Triclinic KGe2H3O5 from first principles

This crystal was modelled from LiC2H3O5 (P1) by replacing C by Ge, then replacing Li by K.

Method
We optimised the atoms and lattice with plane-wave r2SCAN in our DFT code. For comparison we relaxed it with the hybrid HSE06 (our DFT code) and PBEsol (our DFT code).

Computing times, on virtual CPUs of a shared Intel Xeon server
Method | k-points | One run
r2SCAN (our DFT code) | 9×4×4 | 3.1 min on 2 CPUs
PBEsol (our DFT code) | 9×4×4 | 4 min on 1 CPU
r2SCAN+D3(BJ) (our DFT code) | 9×4×4 | 3.1 min on 1 CPU
DD-RSH-CAM (VASP) | 5×2×2 | not given
HSE06 (our DFT code) | 6×3×3 | 5.7 min on 1 CPU
One run is the wall time to compute the 11-atom cell from scratch, at fixed geometry with those k-points, plus any analysis of its bands, orbitals and charges, which differs between methods. One run of DD-RSH-CAM (VASP) leaves out the run for its permittivity. Semilocal runs correct the energies, forces and stresses of HSE06 (our DFT code) for a coarse k-mesh, and a single run's time leaves them out.

An atom moved by 0.8 Å as the cell relaxed, so its bonds may not be those that it was built with. A machine-learned potential finds that this structure, once disturbed, distorts and gains at least 13 meV per atom. The HSE06 k-mesh is coarse, which can put its gap about 0.05 eV off.

Structure
Triclinic, P1 (No. 1), with a = 3.109 Å, b = 6.234 Å, c = 8.432 Å, α = 85.6°, β = 89.0°, γ = 89.1°
H (0.526, 0.650, 0.931), (0.825, 0.828, 0.864), (0.992, 0.681, 0.610)
K (0.013, 0.117, 0.091)
Ge (0.496, 0.056, 0.528), (0.489, 0.361, 0.695)
O (0.502, 0.101, 0.332), (0.494, 0.375, 0.892), (0.561, 0.808, 0.926), (0.990, 0.514, 0.612), (0.997, 0.915, 0.603)

Properties
Band gap (eV): r2SCAN gives 2.10, HSE06 gives 3.13, PBEsol gives 1.61
Formation energy (eV/atom): r2SCAN gives −1.246, HSE06 gives −1.189, PBEsol gives −1.245
Volume per atom (Å³): r2SCAN gives 14.81, HSE06 gives 15.04, PBEsol gives 14.67
Mean static permittivity: r2SCAN gives 7.0, PBEsol gives 9.8

In r2SCAN the gap is direct; the valence edge is mainly O p. The hybrid DD-RSH-CAM in the program VASP disagrees on the band gap, giving 5.60 eV.

Stability
At 0 K, r2SCAN finds no imaginary vibration at the zone centre, though the machine-learned potential MACE-MPA-0 finds it unstable, with imaginary vibration in a supercell of 22 atoms (down to 98i cm⁻¹).